Bi2Sc4InGaN8 (Cmmm)

This crystal was modelled from YSc2InN4 (I4/mmm; itself made from YSc3N4 by substitution) by replacing Y by Al, then replacing 50% of the In by Ga in an ordered pattern, then replacing Al by Bi.

How was it computed?
Structure relaxed by PBEsol in the program VASP. Relaxed separately: the machine-learned potential SevenNet-0.

Computing times, on virtual CPUs of a shared server
Method | k-points | One run
PBEsol (VASP) | 6×6×5 | 2.5 min on 6 CPUs
SevenNet-0 | n/a | under 1 s on 1 CPU
One run is the wall time to compute the 16-atom cell from scratch, at fixed geometry with those k-points, plus any analysis of its bands, orbitals and charges, which differs between methods.

What does the calculation predict?
Formation energy (eV/atom): PBEsol gives −0.695, SevenNet-0 gives −0.647
Volume per atom (Å³): PBEsol gives 12.54, SevenNet-0 gives 12.81
Bulk modulus (GPa): SevenNet-0 gives 184

It has no band gap in PBEsol. Local-orbital PBEsol in the program SIESTA disagrees on the formation energy, giving −0.879 eV/atom. LDA in the program GPAW has no result, as it didn't converge within the allowed steps.

What is known of its stability?
At 0 K, SevenNet-0 finds it unstable, with imaginary vibration at the zone centre (down to 77i cm⁻¹).

Where are the atoms?
The crystal is orthorhombic (Cmmm). Its primitive cell in POSCAR format:
Bi2Sc4InGaN8
1.0
2.3338 2.3338 -4.6043
2.3338 2.3338 4.6043
4.6683 -4.6683 0
N Sc Bi Ga In
8 4 2 1 1
Direct
0.2586 0.2586 0.2413
0.7414 0.7414 0.7587
0.7314 0.2686 0
0.2385 0.7615 0.5
0.2586 0.2586 0.7587
0.7414 0.7414 0.2413
0.2686 0.7314 0
0.7615 0.2385 0.5
0 0.5 0.2464
0.5 0 0.7536
0 0.5 0.7536
0.5 0 0.2464
0 0 0
0.5 0.5 0.5
0.5 0.5 0
0 0 0.5